PdSiS (Pca21)

PdSiS was modelled from PdSnS (Pca21) by replacing Sn by Si.

Method
The geometry is from r2SCAN (VASP, 450 eV cutoff) under symmetry constraints. Single-point runs followed with G0W0@r2SCAN (VASP). Values from PBEsol (VASP) and the machine-learned potential PET-OMat-S follow a separate relaxation.

Computing times, on virtual CPUs of a shared Intel Xeon server
Method | k-points | One run
r2SCAN (VASP) | 5×5×5 | 4.6 min on 1 CPU
PBEsol (VASP) | 5×5×5 | 1.7 min on 1 CPU
HSE06 (VASP) | 3×3×3 | 6.1 min on 8 CPUs
HSE03 (VASP) | 3×3×3 | 5.6 min on 8 CPUs
G0W0@r2SCAN (VASP) | 3×3×3 | 29 min on 16 CPUs
PET-OMat-S | n/a | under 1 s on 1 CPU
One run is the wall time to compute the 12-atom cell from scratch, at fixed geometry with those k-points, plus any analysis of its bands, orbitals and charges, which differs between methods.

The G0W0@r2SCAN k-mesh misses a band edge, which was reached by a step of 0.52 eV along the r2SCAN bands. The formation energy's elemental references include the S8 molecule.

Structure
data_PdSiS
_symmetry_space_group_name_H-M 'Pca21'
_symmetry_Int_Tables_number 29
_cell_length_a 5.804
_cell_length_b 5.93
_cell_length_c 5.734
_cell_angle_alpha 90
_cell_angle_beta 90
_cell_angle_gamma 90
loop_
_atom_site_label
_atom_site_fract_x
_atom_site_fract_y
_atom_site_fract_z
S1 0.8877 0.1414 0.1086
Pd1 0.4873 0.2603 0.0058
Si1 0.3977 0.3673 0.4009

Properties
Property | r2SCAN | G0W0@r2SCAN | PBEsol | PET-OMat-S
Band gap (eV) | 0.62 | 1.06 | 0.51 | n/a
Formation energy (eV/atom) | −0.575 | n/a | −0.605 | −0.505
Volume per atom (Å³) | 16.45 | n/a | 15.97 | 16.66
Bulk modulus (GPa) | 126 | n/a | 138 | 115
Harmonic-mean electron mass (m_e) | 0.192 | n/a | n/a | n/a
Harmonic-mean hole mass (m_e) | 0.40 | n/a | n/a | n/a
Shear modulus (GPa) | 68 | n/a | 68 | 59
Debye temperature from elasticity (K) | 453 | n/a | 452 | 425

In r2SCAN the gap is indirect; the valence edge is mainly S p and Si p.

Stability
At 0 K, PBEsol finds no imaginary vibration at the zone centre.